Crystal record: AlGaV2O8 (C2/m)

This crystal was modelled from GaVO4 (Cmcm) by replacing 50% of the Ga by Al in an ordered pattern.

Method
Our DFT code relaxed the cell in r2SCAN, with our DFT code's soft PAW datasets, plane waves to 500 eV, Gaussian smearing of 0.02 eV. That geometry also served for the hybrid HSE06 (our DFT code). A copy was also relaxed with PBEsol (our DFT code) and PBEsol+U (VASP; U = 3.25 eV on V d).

Computing times, on virtual CPUs of a shared AMD EPYC server
Method | k-points | One run
r2SCAN (our DFT code) | 6×6×4 | 36 s on 1 CPU
PBEsol (our DFT code) | 6×6×4 | 22 s on 1 CPU
PBEsol+U (VASP) | 6×6×4 | not given
MS-B86bl (VASP) | 6×6×4 | not given
r2SCAN+D3(BJ)-ATM (our DFT code) | 6×6×4 | 28 s on 1 CPU
HSE06 (our DFT code) | 3×3×3 | 37 s on 1 CPU
HSE12 (our DFT code) | 3×3×3 | 38 s on 1 CPU
HSE06+BSE (VASP) | 6×6×4 | not given
One run is the wall time to compute the 12-atom cell from scratch, at fixed geometry with those k-points, plus any analysis of its bands, orbitals and charges, which differs between methods. The time of a method with +BSE in its name includes its semilocal bands and screening, but not the run whose gap it borrows.

Properties
Property | Method and value
Band gap (eV) | r2SCAN gives 3.51, HSE06 gives 4.74, PBEsol gives 3.12, PBEsol+U gives 3.12
Formation energy (eV/atom) | r2SCAN gives −2.586, PBEsol gives −2.420
Volume per atom (Å³) | r2SCAN gives 11.11, PBEsol gives 11.14, PBEsol+U gives 11.28
Mean static permittivity | r2SCAN gives 9.8, PBEsol gives 10.2
Bulk modulus (GPa) | PBEsol gives 108
Harmonic-mean hole mass (m_e) | r2SCAN gives 1.85, PBEsol gives 1.81, PBEsol+U gives 1.81

In r2SCAN the gap is indirect; the valence edge is mainly O p; the conduction edge is mainly V d. Excitons were added by the Bethe-Salpeter equation (HSE06+BSE, in VASP), on PBEsol bands moved rigidly to the gap of HSE06. In tests, such excitons' binding energies lay up to 35% above those of published calculations. The ions are held still. In a polar crystal their screening weakens the real binding, at times severalfold if it is well under 1 eV. The equation's k-mesh and limited bands can put its refractive index 5% off, or 10% near the absorption edge. HSE06's gap is often 1 to 3 eV too narrow in a wide-gap crystal, and about 1 eV in a thin film, which puts the excitons too low by as much, and an index up to 15% too high. In HSE06+BSE, the lowest direct exciton's binding energy is 1.14 eV, the lowest bright exciton's energy is 3.74 eV and the mean refractive index at 589 nm is 2.15. The binding energy counts from the smallest direct gap, and that exciton is dark or weak.

Stability
At 0 K, r2SCAN finds no imaginary vibration at the zone centre.

Structure
data_AlGaV2O8
_symmetry_space_group_name_H-M 'C2/m'
_symmetry_Int_Tables_number 12
_cell_length_a 8.128
_cell_length_b 5.535
_cell_length_c 5.925
_cell_angle_alpha 90
_cell_angle_beta 90.09
_cell_angle_gamma 90
loop_
_atom_site_label
_atom_site_fract_x
_atom_site_fract_y
_atom_site_fract_z
O1 0.2307 0 0.4695
O2 0.2408 0 0.0254
O3 0.0202 0.231 0.7419
V1 0.3578 0 0.2533
Al1 0 0 0.5
Ga1 0 0 0

Al has 6 O at 1.88 to 1.93 Å; V has 4 O at 1.65 to 1.79 Å; Ga has 6 O at 1.96 to 2.00 Å.